Relaxed structures: W2MoTe6

In W2MoTe6, every W atom was replaced by Ti, V, Ta or Re. Each began in the structure of W2MoTe6, and the atoms and the lattice relaxed within its symmetry.

W2MoTe6 (P-6m2), relaxed in r2SCAN+rVV10 (VASP):
{"group": "P-6m2", "cell": {"a": 3.544, "c": 22.069}, "sites": [["Mo", "1a", 0, 0, 0], ["Te", "2g", 0, 0, 0.2406], ["Te", "2g", 0, 0, 0.4038], ["Te", "2i", "2/3", "1/3", 0.0814], ["W", "2i", "2/3", "1/3", 0.3222]]}

W2MoTe6 (P-6m2), relaxed in rev-vdW-DF2 (VASP):
{"group": "P-6m2", "cell": {"a": 3.534, "c": 21.889}, "sites": [["Mo", "1a", 0, 0, 0], ["Te", "2g", 0, 0, 0.2383], ["Te", "2g", 0, 0, 0.4049], ["Te", "2i", "2/3", "1/3", 0.0829], ["W", "2i", "2/3", "1/3", 0.3216]]}

W2MoTe6 (P-6m2), relaxed in LDA (GPAW):
{"group": "P-6m2", "cell": {"a": 3.463, "c": 21.519}, "sites": [["Mo", "1a", 0, 0, 0], ["Te", "2g", 0, 0, 0.2353], ["Te", "2g", 0, 0, 0.4027], ["Te", "2i", "2/3", "1/3", 0.0832], ["W", "2i", "2/3", "1/3", 0.3191]]}

W2MoTe6 (P-6m2), relaxed in optPBE-vdW (VASP):
{"group": "P-6m2", "cell": {"a": 3.584, "c": 22.445}, "sites": [["Mo", "1a", 0, 0, 0], ["Te", "2g", 0, 0, 0.2423], ["Te", "2g", 0, 0, 0.4047], ["Te", "2i", "2/3", "1/3", 0.0809], ["W", "2i", "2/3", "1/3", 0.3235]]}

Ti2MoTe6 (P-6m2), relaxed in rev-vdW-DF2 (VASP):
{"group": "P-6m2", "cell": {"a": 3.658, "c": 21.113}, "sites": [["Mo", "1a", 0, 0, 0], ["Te", "2g", 0, 0, 0.2392], ["Te", "2g", 0, 0, 0.4094], ["Te", "2i", "2/3", "1/3", 0.0838], ["Ti", "2i", "2/3", "1/3", 0.3247]]}

V2MoTe6 (P-6m2), spin-polarized, relaxed in r2SCAN+rVV10 (VASP):
{"group": "P-6m2", "cell": {"a": 3.586, "c": 21.731}, "sites": [["Mo", "1a", 0, 0, 0], ["Te", "2g", 0, 0, 0.2431], ["Te", "2g", 0, 0, 0.4035], ["Te", "2i", "2/3", "1/3", 0.082], ["V", "2i", "2/3", "1/3", 0.3233]]}

V2MoTe6 (P-6m2), spin-polarized, relaxed in rev-vdW-DF2 (VASP):
{"group": "P-6m2", "cell": {"a": 3.564, "c": 21.296}, "sites": [["Mo", "1a", 0, 0, 0], ["Te", "2g", 0, 0, 0.2407], ["Te", "2g", 0, 0, 0.405], ["Te", "2i", "2/3", "1/3", 0.0847], ["V", "2i", "2/3", "1/3", 0.3226]]}

Ta2MoTe6 (P-6m2), relaxed in rev-vdW-DF2 (VASP):
{"group": "P-6m2", "cell": {"a": 3.626, "c": 21.51}, "sites": [["Mo", "1a", 0, 0, 0], ["Ta", "2i", "2/3", "1/3", 0.3224], ["Te", "2g", 0, 0, 0.2361], ["Te", "2g", 0, 0, 0.4086], ["Te", "2i", "2/3", "1/3", 0.0828]]}

Re2MoTe6 (P-6m2), unstable to distortion according to a learned potential, relaxed in rev-vdW-DF2 (VASP):
{"group": "P-6m2", "cell": {"a": 3.624, "c": 21.17}, "sites": [["Mo", "1a", 0, 0, 0], ["Re", "2i", "2/3", "1/3", 0.3221], ["Te", "2g", 0, 0, 0.2417], ["Te", "2g", 0, 0, 0.4021], ["Te", "2i", "2/3", "1/3", 0.0842]]}

Re2MoTe6 (P-6m2), unstable to distortion according to a learned potential, relaxed in LDA (GPAW):
{"group": "P-6m2", "cell": {"a": 3.544, "c": 20.771}, "sites": [["Mo", "1a", 0, 0, 0], ["Re", "2i", "2/3", "1/3", 0.3202], ["Te", "2g", 0, 0, 0.239], ["Te", "2g", 0, 0, 0.4008], ["Te", "2i", "2/3", "1/3", 0.0848]]}

Re2MoTe6 (P-6m2), unstable to distortion according to a learned potential, relaxed in optPBE-vdW (VASP):
{"group": "P-6m2", "cell": {"a": 3.683, "c": 21.708}, "sites": [["Mo", "1a", 0, 0, 0], ["Re", "2i", "2/3", "1/3", 0.3237], ["Te", "2g", 0, 0, 0.2459], ["Te", "2g", 0, 0, 0.4014], ["Te", "2i", "2/3", "1/3", 0.0819]]}

Ti2MoTe6 (P-6m2), held on the lattice of W2MoTe6, relaxed in r2SCAN+rVV10 (VASP):
{"group": "P-6m2", "cell": {"a": 3.544, "c": 22.089}, "sites": [["Mo", "1a", 0, 0, 0], ["Te", "2g", 0, 0, 0.241], ["Te", "2g", 0, 0, 0.4068], ["Te", "2i", "2/3", "1/3", 0.0814], ["Ti", "2i", "2/3", "1/3", 0.3238]]}

Ti2MoTe6 (P-6m2), held on the lattice of W2MoTe6, relaxed in rev-vdW-DF2 (VASP):
{"group": "P-6m2", "cell": {"a": 3.534, "c": 21.907}, "sites": [["Mo", "1a", 0, 0, 0], ["Te", "2g", 0, 0, 0.2382], ["Te", "2g", 0, 0, 0.4079], ["Te", "2i", "2/3", "1/3", 0.0829], ["Ti", "2i", "2/3", "1/3", 0.3228]]}
